Ba2SrEuPd4Zn4 (C2/m)

This crystal was built from BaSrPd2Zn2 (P-3m1) by replacing 50% of the Sr by Eu in an ordered pattern.

Structure relaxed by PBEsol in the program VASP. Relaxed separately: the machine-learned potential MACE-MPA-0.

Computing times, on virtual CPUs of a shared Intel Xeon server
Method | k-points | One run
PBEsol (VASP) | 7×7×7 | 73 min on 16 CPUs
MACE-MPA-0 | n/a | under 1 s on 1 CPU
One run is the wall time to compute the 12-atom cell from scratch, at fixed geometry with those k-points, plus any analysis of its bands, orbitals and charges, which differs between methods.

PBEsol: Without U the 4f levels lie too near the Fermi level. The density of states is a broadened average over interpolated bands, and can be 20% or more from the value at the Fermi level itself. The spins were started parallel, and another order may lie lower.

The crystal is monoclinic (C2/m). Its primitive cell in fractional coordinates:
a, b, c = 4.403, 7.681, 9.507 Å; α, β, γ = 113.81°, 103.39°, 90°
Zn 0.6355 0.9676 0.271
Zn 0.1388 0.4727 0.2775
Zn 0.3612 0.0273 0.7225
Zn 0.8645 0.5324 0.729
Eu 0.75 0.75 0.5
Sr 0.25 0.25 0.5
Pd 0.8659 0.1979 0.7318
Pd 0.3605 0.6972 0.721
Pd 0.1395 0.8028 0.279
Pd 0.6341 0.3021 0.2682
Ba 0.9994 0.0008 0.9988
Ba 0.5006 0.4992 0.0012

Property | PBEsol | MACE-MPA-0
Formation energy (eV/atom) | −0.512 | −0.553
Spin moment per atom (μB) | 0.58 | n/a
Volume per atom (Å³) | 23.71 | 25.55
Bulk modulus (GPa) | n/a | 43
Density of states within 0.4 eV of E_F (states/eV per atom) | 0.94 | n/a

It has no band gap in PBEsol, and the states at the Fermi level are mainly Eu f.

At 0 K, MACE-MPA-0 finds no imaginary vibration in a supercell of 48 atoms.